Sc2SnGeSb2Te8 (C222)

Sc2SnGeSb2Te8 was built from ScGeSbTe4 (I-4m2; itself made from GeSb2Te4 by substitution) by replacing 50% of the Ge by Sn in an ordered pattern.

Method
Structure relaxed by PBEsol in the program Quantum ESPRESSO. Relaxed separately: the machine-learned potential PET-OMat-S.

Computing times, on virtual CPUs of a shared server
Method | k-points | One run
PBEsol (Quantum ESPRESSO) | 4×4×3 | 3.9 min on 8 CPUs
r2SCAN (VASP) | 4×4×3 | not given
B3LYP (VASP) | 2×2×2 | not given
PET-OMat-S | n/a | under 1 s on 1 CPU
One run is the wall time to compute the 14-atom cell from scratch, at fixed geometry with those k-points, plus any analysis of its bands, orbitals and charges, which differs between methods.

A machine-learned potential finds that this structure, once disturbed, distorts and gains at least 6 meV per atom.

Structure
The crystal is orthorhombic (C222). Its primitive cell in POSCAR format:
Sc2SnGeSb2Te8
1.0
-2.9883 2.9883 5.9324
2.9883 -2.9883 5.9324
5.9894 5.9894 0
Sc Sn Ge Sb Te
2 1 1 2 8
Direct
0.5 0.5 0
0 0 0.5
0 0 0
0.5 0.5 0.5
0 0.5 0.2519
0.5 0 0.7481
0.2606 0.7476 0.2574
0.7476 0.2606 0.7426
0.2618 0.2618 0
0.7572 0.7572 0.5
0.7394 0.2524 0.2574
0.2524 0.7394 0.7426
0.7382 0.7382 0
0.2428 0.2428 0.5

Sc has 6 Te at 2.83 to 3.00 Å; Sn has 6 Te at 3.08 to 3.11 Å; Ge has 6 Te at 2.91 to 3.05 Å.

Stability
At 0 K, PET-OMat-S finds it unstable, with imaginary vibration at the zone centre (down to 44i cm⁻¹).

Properties
Property | PBEsol | PET-OMat-S
Formation energy (eV/atom) | −0.417 | −0.427
Volume per atom (Å³) | 30.34 | 31.78

It has no band gap in PBEsol.